Relaxed structures: KLiMnCl6

One point defect at a time was put into KLiMnCl6: Cl interstitial; O interstitial. The perfect cell has 27 atoms. Its lattice was held, and the atoms relaxed.

A neutral Cl interstitial in KLiMnCl6 (P312), 27-atom cell, spin-polarized, relaxed in r2SCAN:
28
Lattice="6.2998 0 6.8629 -3.1499 5.4558 6.8629 -3.1499 -5.4558 6.8629" pbc="T T T"
Cl 2.192 0.285 4.703
Cl -1.057 -1.997 4.774
Cl -1.349 2.105 4.788
K -0.065 0.093 6.863
K -3.142 5.414 6.908
Cl -2.013 -3.349 8.79
Cl 1.036 -2.026 8.938
Cl -2.37 0.278 8.952
Cl 1.231 1.951 9.022
Cl -2.188 3.463 8.982
Cl 3.979 0.272 9.059
Mn -0.158 -3.551 10.169
Li -3.112 -1.715 10.279
Li 3.146 -1.643 10.309
Mn -3.212 1.912 10.294
Li -0.068 3.728 10.294
Mn 3.033 1.834 10.42
Cl -1.038 -1.951 11.529
Cl -4.047 0.234 11.595
Cl -1.358 2.024 11.606
Cl 1.972 -3.514 11.662
Cl 2.023 3.466 11.653
Cl 2.28 0.126 11.799
Cl 1.481 -2.652 13.726
K -0.145 0.222 13.681
Cl 0.98 -1.796 15.79
Cl -2.399 0.214 15.798
Cl 1.217 2.029 15.856

A neutral Cl interstitial in KLiMnCl6 (P312), 27-atom cell, spin-polarized, relaxed in PBEsol:
28
Lattice="6.2321 0 6.8527 -3.116 5.3971 6.8527 -3.116 -5.3971 6.8527" pbc="T T T"
Cl 2.16 0.28 4.672
Cl -1.051 -1.98 4.76
Cl -1.329 2.082 4.762
K -0.061 0.093 6.853
K -3.102 5.363 6.898
Cl -1.975 -3.315 8.785
Cl 1.027 -1.999 8.944
Cl -2.352 0.273 8.946
Cl 1.211 1.923 9.034
Cl -2.165 3.424 8.978
Cl 3.933 0.271 9.052
Mn -0.151 -3.51 10.157
Li -3.081 -1.704 10.255
Li 3.104 -1.623 10.304
Mn -3.18 1.89 10.279
Li -0.065 3.689 10.279
Mn 3.006 1.817 10.401
Cl -1.026 -1.934 11.506
Cl 1.916 -3.465 11.634
Cl -4.004 0.224 11.562
Cl -1.344 2.003 11.58
Cl 2.019 3.444 11.612
Cl 2.263 0.139 11.774
Cl 1.457 -2.628 13.705
K -0.134 0.221 13.66
Cl 0.962 -1.812 15.777
Cl -2.351 0.22 15.799
Cl 1.197 2.011 15.849

A neutral O interstitial in KLiMnCl6 (P312), 27-atom cell, spin-polarized, relaxed in r2SCAN:
{"group": "R32", "cell": {"a": 10.912, "c": 20.589}, "sites": [["Cl", "18f", 0.087, 0.2248, 0.602], ["Cl", "18f", 0.0896, 0.2254, 0.2694], ["Cl", "18f", 0.0905, 0.2275, 0.9361], ["K", "9e", 0, 0.6734, 0.5], ["Li", "3a", 0, 0, 0], ["Li", "6c", 0, 0, 0.3329], ["Mn", "9d", 0, 0.334, 0], ["O", "3b", 0, 0, 0.5]]}

A neutral O interstitial in KLiMnCl6 (P312), 27-atom cell, spin-polarized, relaxed in PBEsol:
{"group": "R32", "cell": {"a": 10.794, "c": 20.558}, "sites": [["Cl", "18f", 0.0811, 0.2227, 0.5997], ["Cl", "18f", 0.0905, 0.2222, 0.2712], ["Cl", "18f", 0.0938, 0.2313, 0.938], ["K", "9e", 0, 0.6764, 0.5], ["Li", "3a", 0, 0, 0], ["Li", "6c", 0, 0, 0.3359], ["Mn", "9d", 0, 0.3365, 0], ["O", "3b", 0, 0, 0.5]]}
